Relaxed structures: ScCu3Ga2

One point defect at a time was put into ScCu3Ga2: Ga interstitial; H interstitial. The perfect cell has 36 atoms. Its lattice was held, and the atoms relaxed.

A neutral Ga interstitial in ScCu3Ga2 (P63/mmc), 36-atom cell, relaxed in r2SCAN:
{"group": "P-62m", "cell": {"a": 7.159, "c": 11.698}, "sites": [["Cu", "2e", 0, 0, 0.4015], ["Cu", "4h", "1/3", "2/3", 0.3832], ["Cu", "6i", 0, 0.3416, 0.252], ["Cu", "6i", 0, 0.6935, 0.1145], ["Ga", "1a", 0, 0, 0], ["Ga", "2e", 0, 0, 0.2063], ["Ga", "4h", "1/3", "2/3", 0.1603], ["Ga", "6i", 0, 0.6682, 0.3419], ["Sc", "3f", 0, 0.3753, 0], ["Sc", "3g", 0, 0.344, 0.5]]}

A neutral Ga interstitial in ScCu3Ga2 (P63/mmc), 36-atom cell, relaxed in PBEsol:
{"group": "P-62m", "cell": {"a": 7.156, "c": 11.499}, "sites": [["Cu", "2e", 0, 0, 0.0986], ["Cu", "4h", "1/3", "2/3", 0.1159], ["Cu", "6i", 0, 0.3079, 0.3853], ["Cu", "6i", 0, 0.6578, 0.2482], ["Ga", "1b", 0, 0, 0.5], ["Ga", "2e", 0, 0, 0.2941], ["Ga", "4h", "1/3", "2/3", 0.3414], ["Ga", "6i", 0, 0.3324, 0.1549], ["Sc", "3f", 0, 0.6573, 0], ["Sc", "3g", 0, 0.6268, 0.5]]}

A neutral H interstitial in ScCu3Ga2 (P63/mmc), 36-atom cell, relaxed in r2SCAN:
{"group": "P-62m", "cell": {"a": 7.159, "c": 11.698}, "sites": [["Cu", "2e", 0, 0, 0.1451], ["Cu", "4h", "1/3", "2/3", 0.1097], ["Cu", "6i", 0, 0.3341, 0.3858], ["Cu", "6i", 0, 0.6722, 0.252], ["Ga", "2e", 0, 0, 0.3564], ["Ga", "4h", "1/3", "2/3", 0.3355], ["Ga", "6i", 0, 0.3431, 0.1636], ["H", "1a", 0, 0, 0], ["Sc", "3f", 0, 0.6811, 0], ["Sc", "3g", 0, 0.6612, 0.5]]}

A neutral H interstitial in ScCu3Ga2 (P63/mmc), 36-atom cell, relaxed in PBEsol:
{"group": "P-62m", "cell": {"a": 7.156, "c": 11.499}, "sites": [["Cu", "2e", 0, 0, 0.3524], ["Cu", "4h", "1/3", "2/3", 0.3898], ["Cu", "6i", 0, 0.3288, 0.248], ["Cu", "6i", 0, 0.6663, 0.1147], ["Ga", "2e", 0, 0, 0.1387], ["Ga", "4h", "1/3", "2/3", 0.1612], ["Ga", "6i", 0, 0.657, 0.34], ["H", "1b", 0, 0, 0.5], ["Sc", "3f", 0, 0.3399, 0], ["Sc", "3g", 0, 0.3165, 0.5]]}
